Relaxed structures: HfO2

A uniaxial stress strained HfO2 along [010]. Positive strain is tensile. The atoms and the rest of the lattice relaxed, so that the only stress is the imposed one.

HfO2 (P21/c), -2% uniaxial strain along [010], relaxed in PBE (Quantum ESPRESSO):
{"group": "P2_1/c", "cell": {"a": 5.202, "b": 5.104, "c": 5.393, "beta": 99.89}, "sites": [["Hf", "4e", 0.2744, 0.0409, 0.2073], ["O", "4e", 0.0615, 0.185, 0.8595], ["O", "4e", 0.4504, 0.7451, 0.9755]]}

HfO2 (P21/c), -1% uniaxial strain along [010], relaxed in PBE (Quantum ESPRESSO):
{"group": "P2_1/c", "cell": {"a": 5.184, "b": 5.156, "c": 5.37, "beta": 99.78}, "sites": [["Hf", "4e", 0.2751, 0.0415, 0.2074], ["O", "4e", 0.0646, 0.1779, 0.8538], ["O", "4e", 0.4497, 0.744, 0.9766]]}

HfO2 (P21/c), +1% uniaxial strain along [010], relaxed in PBE (Quantum ESPRESSO) (doubtful):
{"group": "P2_1/c", "cell": {"a": 5.143, "b": 5.26, "c": 5.323, "beta": 99.51}, "sites": [["Hf", "4e", 0.2759, 0.0427, 0.208], ["O", "4e", 0.0695, 0.1664, 0.8443], ["O", "4e", 0.4488, 0.7419, 0.9782]]}

HfO2 (P21/c), +2% uniaxial strain along [010], relaxed in PBE (Quantum ESPRESSO) (doubtful):
{"group": "P2_1/c", "cell": {"a": 5.123, "b": 5.313, "c": 5.301, "beta": 99.38}, "sites": [["Hf", "4e", 0.2762, 0.0433, 0.2085], ["O", "4e", 0.0714, 0.162, 0.8405], ["O", "4e", 0.4485, 0.741, 0.9788]]}

HfO2 (P21/c), +2% uniaxial strain along [010], other dimensions held, relaxed in PBE (Quantum ESPRESSO) (doubtful):
{"group": "P2_1/c", "cell": {"a": 5.164, "b": 5.313, "c": 5.346, "beta": 99.65}, "sites": [["Hf", "4e", 0.2754, 0.044, 0.2084], ["O", "4e", 0.0681, 0.1679, 0.8461], ["O", "4e", 0.4506, 0.7417, 0.9763]]}
